Crystal record: Cd5PbSe6 (P-3m1)

This crystal was derived from Cd5HgS6 (P-3m1; itself made from CdS by substitution) by replacing S by Se, then replacing Hg by Pb.

Method
GPAW relaxed the cell in PBEsol, with GPAW's PBE PAW data sets, plane waves to 550 eV, Gaussian smearing of 0.1 eV. A copy was also relaxed with the machine-learned potential PET-OMAD-S.

Computing times, on virtual CPUs of a shared server
Method | k-points | One run
PBEsol (GPAW) | 9×9×2 | 3.4 min on 4 CPUs
r2SCAN (VASP) | 9×9×2 | not given
PET-OMAD-S | n/a | under 1 s on 1 CPU
One run is the wall time to compute the 12-atom cell from scratch, at fixed geometry with those k-points, plus any analysis of its bands, orbitals and charges, which differs between methods.

A machine-learned potential finds that this structure, once disturbed, distorts and gains at least 21 meV per atom.

Properties
Method | Formation energy (eV/atom) | Volume per atom (Å³) | Bulk modulus (GPa)
PBEsol | −0.484 | 23.08 | n/a
PET-OMAD-S | −0.478 | 23.27 | 62

It has no band gap in PBEsol.

Stability
At 0 K, PET-OMAD-S finds no imaginary vibration in a supercell of 48 atoms.

Structure
The crystal is trigonal (P-3m1). Its primitive cell in POSCAR format:
Cd5PbSe6
1.0
4.0241 0 0
-2.0121 3.485 0
0 0 19.7503
Se Cd Pb
6 5 1
Direct
0.3333 0.6667 0.904
0 0 0.7445
0.6667 0.3333 0.5814
0.3333 0.6667 0.4186
0 0 0.2555
0.6667 0.3333 0.096
0.6667 0.3333 0.8237
0.3333 0.6667 0.6616
0 0 0.5
0.6667 0.3333 0.3384
0.3333 0.6667 0.1763
0 0 0

Cd has 6 Se at 2.80 to 2.84 Å; Pb has 6 Se at 3.00 Å.